Relaxed structures: Cu2Sb

In Cu2Sb, one Cu atom in 16 (12-fold site) was replaced by Fe or Pd. All runs used one cell of 24 atoms, in which the atoms and the lattice relaxed.

Fe substituting for Cu (12-fold site) in Cu2Sb (P4/nmm), 1 in 16, spin-polarized, relaxed in PBE (VASP):
{"group": "I-4m2", "cell": {"a": 8.07, "c": 12.265}, "sites": [["Cu", "2b", 0, 0, 0.5], ["Cu", "4f", 0, 0.5, 0.004], ["Cu", "8g", 0.2471, 0.2471, 0.5], ["Cu", "8i", 0, 0.2472, 0.3646], ["Cu", "8i", 0, 0.2541, 0.8705], ["Fe", "2a", 0, 0, 0], ["Sb", "8i", 0, 0.2413, 0.1471], ["Sb", "8i", 0, 0.2498, 0.652]]}

Pd substituting for Cu (12-fold site) in Cu2Sb (P4/nmm), 1 in 16, relaxed in PBE (VASP):
{"group": "I-4m2", "cell": {"a": 8.083, "c": 12.349}, "sites": [["Cu", "2b", 0, 0, 0.5], ["Cu", "4f", 0, 0.5, 0.0015], ["Cu", "8g", 0.2477, 0.2477, 0.5], ["Cu", "8i", 0, 0.2498, 0.3665], ["Cu", "8i", 0, 0.2586, 0.8662], ["Pd", "2a", 0, 0, 0], ["Sb", "8i", 0, 0.2485, 0.6512], ["Sb", "8i", 0, 0.2514, 0.1504]]}
